Sc5Pt4Si (P4/mmm)

Sc5Pt4Si was derived from Sc5Pt4Ga (P4/mmm) by replacing Ga by Si.

How was it computed?
r2SCAN: meta-GGA DFT (VASP), gave the structure
HSE06: hybrid DFT (VASP), at the r2SCAN geometry
PBEsol: plane-wave DFT (GPAW), relaxed for itself

Computing times, on virtual CPUs of a shared AMD EPYC server
Method | k-points | One run
r2SCAN (VASP) | 10×10×2 | not given
r2SCAN (GPAW) | 10×10×2 | 10 min on 8 CPUs
PBEsol (GPAW) | 10×10×2 | 3.4 min on 8 CPUs
r2SCAN+rVV10 (VASP) | 10×10×2 | not given
MS-B86bl (VASP) | 10×10×2 | not given
HSE06 (VASP) | 10×10×2 | not given
One run is the wall time to compute the 10-atom cell from scratch, at fixed geometry with those k-points, plus any analysis of its bands, orbitals and charges, which differs between methods. HSE06 (VASP) takes its exact exchange from every second k-point along each axis.

HSE06 tends to make a metal's bands too wide and its moments too large, so a GGA is often nearer to measurement. The density of states is a broadened average over interpolated bands, and can be 20% or more from the value at the Fermi level itself.

Where are the atoms?
data_Sc5Pt4Si
_symmetry_space_group_name_H-M 'P4/mmm'
_symmetry_Int_Tables_number 123
_cell_length_a 3.308
_cell_length_b 3.308
_cell_length_c 16.316
_cell_angle_alpha 90
_cell_angle_beta 90
_cell_angle_gamma 90
loop_
_atom_site_label
_atom_site_fract_x
_atom_site_fract_y
_atom_site_fract_z
Sc1 0 0 0
Sc2 0 0 0.2012
Sc3 0 0 0.4004
Si1 0.5 0.5 0.5
Pt1 0.5 0.5 0.1012
Pt2 0.5 0.5 0.3052

What does the calculation predict?
Property | Method and value
Formation energy (eV/atom) | r2SCAN gives −1.154, PBEsol gives −1.073
Volume per atom (Å³) | r2SCAN gives 17.86, PBEsol gives 17.37
Density of states at E_F (states/eV per atom) | r2SCAN gives 0.47, HSE06 gives 0.34, PBEsol gives 0.55

It has no band gap in r2SCAN, and the states at the Fermi level are mainly Sc d and Pt d. It has none in HSE06 either. With 14×14×3 k-points in place of 10×10×2, r2SCAN gives a density of states at E_F of 0.52 states/eV per atom.

What is known of its stability?
At 0 K, the machine-learned potential PET-OMat-S finds it unstable, with imaginary vibration in a supercell of 40 atoms (down to 37i cm⁻¹).